Relaxed structures: TiNiSi4

In TiNiSi4 at 4 GPa, every Ti atom was replaced by Zr, Nb or Hf. Each began in the structure of TiNiSi4, and the atoms and the lattice relaxed at 4 GPa within its symmetry.

TiNiSi4 (Amm2), at 4 GPa, relaxed in MS2 (VASP):
{"group": "Amm2", "cell": {"a": 3.557, "b": 3.492, "c": 12.328}, "sites": [["Ni", "2a", 0, 0, 0.8946], ["Si", "2a", 0, 0, 0.2573], ["Si", "2a", 0, 0, 0.5578], ["Si", "2b", 0.5, 0, 0.4283], ["Si", "2b", 0.5, 0, 0.7602], ["Ti", "2b", 0.5, 0, 0.1018]]}

TiNiSi4 (Amm2), at 4 GPa, relaxed in WC (SIESTA):
{"group": "Amm2", "cell": {"a": 3.594, "b": 3.487, "c": 12.226}, "sites": [["Ni", "2a", 0, 0, 0.8953], ["Si", "2a", 0, 0, 0.2562], ["Si", "2a", 0, 0, 0.5592], ["Si", "2b", 0.5, 0, 0.4275], ["Si", "2b", 0.5, 0, 0.7611], ["Ti", "2b", 0.5, 0, 0.1008]]}

ZrNiSi4 (Amm2), at 4 GPa, relaxed in PBE (VASP):
{"group": "Amm2", "cell": {"a": 3.835, "b": 3.515, "c": 12.667}, "sites": [["Ni", "2a", 0, 0, 0.1004], ["Si", "2a", 0, 0, 0.4578], ["Si", "2a", 0, 0, 0.7363], ["Si", "2b", 0.5, 0, 0.2276], ["Si", "2b", 0.5, 0, 0.5795], ["Zr", "2b", 0.5, 0, 0.8984]]}

ZrNiSi4 (Amm2), at 4 GPa, relaxed in WC (SIESTA):
{"group": "Amm2", "cell": {"a": 3.818, "b": 3.488, "c": 12.542}, "sites": [["Ni", "2a", 0, 0, 0.8997], ["Si", "2a", 0, 0, 0.2635], ["Si", "2a", 0, 0, 0.5424], ["Si", "2b", 0.5, 0, 0.4206], ["Si", "2b", 0.5, 0, 0.7728], ["Zr", "2b", 0.5, 0, 0.101]]}

NbNiSi4 (Amm2), at 4 GPa, relaxed in PBE (VASP):
{"group": "Amm2", "cell": {"a": 3.853, "b": 3.392, "c": 12.332}, "sites": [["Nb", "2b", 0.5, 0, 0.1036], ["Ni", "2a", 0, 0, 0.8976], ["Si", "2a", 0, 0, 0.2557], ["Si", "2a", 0, 0, 0.5489], ["Si", "2b", 0.5, 0, 0.4238], ["Si", "2b", 0.5, 0, 0.7704]]}

NbNiSi4 (Amm2), at 4 GPa, relaxed in WC (SIESTA):
{"group": "Amm2", "cell": {"a": 3.863, "b": 3.36, "c": 12.179}, "sites": [["Nb", "2b", 0.5, 0, 0.1024], ["Ni", "2a", 0, 0, 0.8987], ["Si", "2a", 0, 0, 0.2555], ["Si", "2a", 0, 0, 0.5489], ["Si", "2b", 0.5, 0, 0.4236], ["Si", "2b", 0.5, 0, 0.771]]}

HfNiSi4 (Amm2), at 4 GPa, relaxed in PBE (VASP):
{"group": "Amm2", "cell": {"a": 3.645, "b": 3.59, "c": 12.959}, "sites": [["Hf", "2b", 0.5, 0, 0.1047], ["Ni", "2a", 0, 0, 0.8937], ["Si", "2a", 0, 0, 0.2635], ["Si", "2a", 0, 0, 0.5475], ["Si", "2b", 0.5, 0, 0.4242], ["Si", "2b", 0.5, 0, 0.7663]]}

HfNiSi4 (Amm2), at 4 GPa, relaxed in MS2 (VASP):
{"group": "Amm2", "cell": {"a": 3.597, "b": 3.555, "c": 12.878}, "sites": [["Hf", "2b", 0.5, 0, 0.1053], ["Ni", "2a", 0, 0, 0.8934], ["Si", "2a", 0, 0, 0.2636], ["Si", "2a", 0, 0, 0.5468], ["Si", "2b", 0.5, 0, 0.425], ["Si", "2b", 0.5, 0, 0.7659]]}

HfNiSi4 (Amm2), at 4 GPa, relaxed in WC (SIESTA) (doubtful: it relaxed to a cell whose proportions differ from the given one's by over 8%):
{"group": "Amm2", "cell": {"a": 3.815, "b": 3.473, "c": 12.43}, "sites": [["Hf", "2b", 0.5, 0, 0.1009], ["Ni", "2a", 0, 0, 0.8998], ["Si", "2a", 0, 0, 0.2618], ["Si", "2a", 0, 0, 0.545], ["Si", "2b", 0.5, 0, 0.4212], ["Si", "2b", 0.5, 0, 0.7714]]}
